Crystal record: Pb3Cd3S2Se4 (P4mm)

The starting structure is that of PbSe (Fm-3m), with 1/3 of the Se replaced by S and 1/2 of the Pb replaced by Cd in one ordered arrangement.

How was it computed?
We optimised the atoms and lattice with plane-wave r2SCAN in VASP, keeping the symmetry. We then ran the hybrid HSEsol (VASP) on the result. For comparison we relaxed it with PBE (VASP).

Computing times, on virtual CPUs of a shared server
Method | k-points | One run
r2SCAN (VASP) | 6×6×2 | not given
r2SCAN (GPAW) | 6×6×2 | 8.5 min on 8 CPUs
PBE (VASP) | 6×6×2 | not given
HSEsol (VASP) | 3×3×1 | not given
One run is the wall time to compute the 12-atom cell from scratch, at fixed geometry with those k-points, plus any analysis of its bands, orbitals and charges, which differs between methods.

A machine-learned potential finds that this structure, once disturbed, distorts and gains at least 16 meV per atom. Spin-orbit coupling is left out of the properties listed below, though the crystal holds Pb. The formation energy's elemental references include the S8 molecule.

What does the calculation predict?
Property | r2SCAN | HSEsol | PBE
Band gap (eV) | 0.00 | 0.16 | 0.00
Formation energy (eV/atom) | −0.626 | n/a | −0.482
Volume per atom (Å³) | 25.61 | n/a | 26.17

It has no band gap in r2SCAN. mBJ in the program VASP has no result, as it failed a test of convergence.

What is known of its stability?
At 0 K, the machine-learned potential PET-OMat-S finds it unstable, with imaginary vibration at the zone centre (down to 75i cm⁻¹).

Where are the atoms?
data_Pb3Cd3S2Se4
_symmetry_space_group_name_H-M 'P4mm'
_symmetry_Int_Tables_number 99
_cell_length_a 4.204
_cell_length_b 4.204
_cell_length_c 17.393
_cell_angle_alpha 90
_cell_angle_beta 90
_cell_angle_gamma 90
loop_
_atom_site_label
_atom_site_fract_x
_atom_site_fract_y
_atom_site_fract_z
S1 0 0 0.1613
S2 0 0 0.8438
Se1 0.5 0.5 0.33
Se2 0 0 0.4857
Se3 0.5 0.5 0.6848
Se4 0.5 0.5 0.9923
Cd1 0 0 0.9972
Cd2 0 0 0.3233
Cd3 0.5 0.5 0.8397
Pb1 0.5 0.5 0.1621
Pb2 0.5 0.5 0.4978
Pb3 0 0 0.6821